Relaxed structures: Cu2CdSiS4

The Si and Cu atoms of Cu2CdSiS4 were arranged in different patterns on the sites that they share. All patterns used one cell of 16 atoms with 6 of these sites, and the atoms and the lattice relaxed.

Cu2CdSiS4 (I-42m), relaxed in r2SCAN:
{"group": "I-42m", "cell": {"a": 5.457, "c": 10.251}, "sites": [["Cd", "2a", 0, 0, 0], ["Cu", "4d", 0, 0.5, 0.25], ["S", "8i", 0.2186, 0.2186, 0.3705], ["Si", "2b", 0, 0, 0.5]]}

Cu2CdSiS4 (I-42m), relaxed in PBEsol:
{"group": "I-42m", "cell": {"a": 5.405, "c": 10.212}, "sites": [["Cd", "2a", 0, 0, 0], ["Cu", "4d", 0, 0.5, 0.25], ["S", "8i", 0.2205, 0.2205, 0.3689], ["Si", "2b", 0, 0, 0.5]]}

Cu2CdSiS4 (C2), relaxed in r2SCAN:
{"group": "C2", "cell": {"a": 7.566, "b": 10.728, "c": 5.35, "beta": 134.99}, "sites": [["Cd", "2a", 0, 0, 0], ["Cu", "2a", 0, 0.5, 0], ["Cu", "2b", 0, 0.2499, 0.5], ["S", "4c", 0.2168, 0.6378, 0.4631], ["S", "4c", 0.2464, 0.3622, 0.0296], ["Si", "2b", 0, 0.75, 0.5]]}

Cu2CdSiS4 (started in C2), relaxed in PBEsol:
{"group": "I-4", "cell": {"a": 5.301, "c": 10.663}, "sites": [["Cd", "2a", 0, 0, 0], ["Cu", "2b", 0, 0, 0.5], ["Cu", "2c", 0, 0.5, 0.25], ["S", "8g", 0.2192, 0.2424, 0.6371], ["Si", "2d", 0, 0.5, 0.75]]}

Cu2CdSiS4 (Ama2), relaxed in PBEsol:
{"group": "Ama2", "cell": {"a": 7.56, "b": 7.405, "c": 11.054}, "sites": [["Cd", "4b", 0.25, 0.2754, 0.7448], ["Cu", "4a", 0, 0, 0.0064], ["Cu", "4b", 0.25, 0.1958, 0.2716], ["S", "4b", 0.25, 0.0293, 0.109], ["S", "4b", 0.25, 0.4883, 0.1034], ["S", "8c", 0.0131, 0.2457, 0.3871], ["Si", "4a", 0, 0, 0.4907]]}

Cu2CdSiS4 (Aem2), relaxed in PBEsol:
{"group": "Aem2", "cell": {"a": 7.469, "b": 7.589, "c": 10.696}, "sites": [["Cd", "4c", 0.2692, 0.25, 0.7484], ["Cu", "4b", 0.5, 0, 0.4866], ["Cu", "4c", 0.2344, 0.25, 0.2491], ["S", "4c", 0.0093, 0.25, 0.3959], ["S", "4c", 0.4687, 0.25, 0.3789], ["S", "8d", 0.244, 0.0201, 0.1143], ["Si", "4a", 0, 0, 0.0124]]}
